Relaxed structures: Co4B6O13

In Co4B6O13, one O atom in 26 (4-fold site) was replaced by N, F or S. All runs used one cell of 46 atoms, in which the atoms and the lattice relaxed.

Co4B6O13 (I-43m), spin-polarized, not the ground state, relaxed in HSE12s:
{"group": "I-43m", "cell": {"a": 7.454}, "sites": [["B", "12d", 0, 0.25, 0.5], ["Co", "8c", 0.1544, 0.1544, 0.8456], ["O", "2a", 0, 0, 0], ["O", "24g", 0.0819, 0.3591, 0.3591]]}

Co4B6O13 (I-43m), spin-polarized, not the ground state, relaxed in HSE06:
{"group": "I-43m", "cell": {"a": 7.476}, "sites": [["B", "12d", 0, 0.25, 0.5], ["Co", "8c", 0.1539, 0.1539, 0.8461], ["O", "2a", 0, 0, 0], ["O", "24g", 0.0828, 0.3592, 0.3592]]}

N substituting for O (4-fold site) in Co4B6O13 (I-43m), 1 in 26, spin-polarized, not the ground state, relaxed in PBEsol:
{"group": "P-43m", "cell": {"a": 7.415}, "sites": [["B", "12h", 0, 0.2498, 0.5], ["Co", "4e", 0.1463, 0.1463, 0.8537], ["Co", "4e", 0.3494, 0.3494, 0.3494], ["N", "1a", 0, 0, 0], ["O", "1b", 0.5, 0.5, 0.5], ["O", "12i", 0.0873, 0.3603, 0.3603], ["O", "12i", 0.1401, 0.1401, 0.588]]}

N substituting for O (4-fold site) in Co4B6O13 (I-43m), 1 in 26, spin-polarized, not the ground state, relaxed in r2SCAN+rVV10 (doubtful: the run may have ended in a false, metastable or unconverged electronic or spin state):
{"group": "P-43m", "cell": {"a": 7.439}, "sites": [["B", "12h", 0, 0.25, 0.5], ["Co", "4e", 0.1493, 0.1493, 0.8507], ["Co", "4e", 0.3477, 0.3477, 0.3477], ["N", "1a", 0, 0, 0], ["O", "1b", 0.5, 0.5, 0.5], ["O", "12i", 0.0851, 0.3599, 0.3599], ["O", "12i", 0.1407, 0.1407, 0.5853]]}

F substituting for O (4-fold site) in Co4B6O13 (I-43m), 1 in 26, spin-polarized, not the ground state, relaxed in r2SCAN:
{"group": "P-43m", "cell": {"a": 7.507}, "sites": [["B", "12h", 0, 0.2505, 0.5], ["Co", "4e", 0.1622, 0.1622, 0.8378], ["Co", "4e", 0.3474, 0.3474, 0.3474], ["F", "1a", 0, 0, 0], ["O", "1b", 0.5, 0.5, 0.5], ["O", "12i", 0.0823, 0.3586, 0.3586], ["O", "12i", 0.1412, 0.1412, 0.5808]]}

F substituting for O (4-fold site) in Co4B6O13 (I-43m), 1 in 26, spin-polarized, not the ground state, relaxed in PBEsol:
{"group": "P-43m", "cell": {"a": 7.475}, "sites": [["B", "12h", 0, 0.2508, 0.5], ["Co", "4e", 0.1609, 0.1609, 0.8391], ["Co", "4e", 0.3498, 0.3498, 0.3498], ["F", "1a", 0, 0, 0], ["O", "1b", 0.5, 0.5, 0.5], ["O", "12i", 0.0846, 0.3588, 0.3588], ["O", "12i", 0.1407, 0.1407, 0.5832]]}

F substituting for O (4-fold site) in Co4B6O13 (I-43m), 1 in 26, spin-polarized, not the ground state, relaxed in r2SCAN+rVV10:
{"group": "P-43m", "cell": {"a": 7.487}, "sites": [["B", "12h", 0, 0.2506, 0.5], ["Co", "4e", 0.1611, 0.1611, 0.8389], ["Co", "4e", 0.348, 0.348, 0.348], ["F", "1a", 0, 0, 0], ["O", "1b", 0.5, 0.5, 0.5], ["O", "12i", 0.0829, 0.3586, 0.3586], ["O", "12i", 0.1411, 0.1411, 0.5815]]}

F substituting for O (4-fold site) in Co4B6O13 (I-43m), 1 in 26, spin-polarized, not the ground state, relaxed in HSE06:
{"group": "P-43m", "cell": {"a": 7.531}, "sites": [["B", "12h", 0, 0.2502, 0.5], ["Co", "4e", 0.1666, 0.1666, 0.8334], ["Co", "4e", 0.3445, 0.3445, 0.3445], ["F", "1a", 0, 0, 0], ["O", "1b", 0.5, 0.5, 0.5], ["O", "12i", 0.0806, 0.3586, 0.3586], ["O", "12i", 0.1415, 0.1415, 0.5781]]}

S substituting for O (4-fold site) in Co4B6O13 (I-43m), 1 in 26, spin-polarized, not the ground state, relaxed in r2SCAN:
{"group": "P-43m", "cell": {"a": 7.551}, "sites": [["B", "12h", 0, 0.2508, 0.5], ["Co", "4e", 0.1689, 0.1689, 0.8311], ["Co", "4e", 0.3447, 0.3447, 0.3447], ["O", "1b", 0.5, 0.5, 0.5], ["O", "12i", 0.0806, 0.3587, 0.3587], ["O", "12i", 0.1431, 0.1431, 0.5768], ["S", "1a", 0, 0, 0]]}

S substituting for O (4-fold site) in Co4B6O13 (I-43m), 1 in 26, spin-polarized, not the ground state, relaxed in PBEsol:
{"group": "P-43m", "cell": {"a": 7.517}, "sites": [["B", "12h", 0, 0.2508, 0.5], ["Co", "4e", 0.1665, 0.1665, 0.8335], ["Co", "4e", 0.3468, 0.3468, 0.3468], ["O", "1b", 0.5, 0.5, 0.5], ["O", "12i", 0.0831, 0.3591, 0.3591], ["O", "12i", 0.1426, 0.1426, 0.5793], ["S", "1a", 0, 0, 0]]}

S substituting for O (4-fold site) in Co4B6O13 (I-43m), 1 in 26, spin-polarized, not the ground state, relaxed in r2SCAN+rVV10:
{"group": "P-43m", "cell": {"a": 7.535}, "sites": [["B", "12h", 0, 0.2508, 0.5], ["Co", "4e", 0.1686, 0.1686, 0.8314], ["Co", "4e", 0.3451, 0.3451, 0.3451], ["O", "1b", 0.5, 0.5, 0.5], ["O", "12i", 0.0811, 0.3587, 0.3587], ["O", "12i", 0.143, 0.143, 0.5772], ["S", "1a", 0, 0, 0]]}

S substituting for O (4-fold site) in Co4B6O13 (I-43m), 1 in 26, spin-polarized, not the ground state, relaxed in HSE12s:
{"group": "P-43m", "cell": {"a": 7.545}, "sites": [["B", "12h", 0, 0.2508, 0.5], ["Co", "4e", 0.172, 0.172, 0.828], ["Co", "4e", 0.3425, 0.3425, 0.3425], ["O", "1b", 0.5, 0.5, 0.5], ["O", "12i", 0.078, 0.3583, 0.3583], ["O", "12i", 0.1437, 0.1437, 0.574], ["S", "1a", 0, 0, 0]]}

S substituting for O (4-fold site) in Co4B6O13 (I-43m), 1 in 26, spin-polarized, not the ground state, relaxed in HSE06:
{"group": "P-43m", "cell": {"a": 7.564}, "sites": [["B", "12h", 0, 0.2508, 0.5], ["Co", "4e", 0.1709, 0.1709, 0.8291], ["Co", "4e", 0.3432, 0.3432, 0.3432], ["O", "1b", 0.5, 0.5, 0.5], ["O", "12i", 0.079, 0.3585, 0.3585], ["O", "12i", 0.1434, 0.1434, 0.5752], ["S", "1a", 0, 0, 0]]}
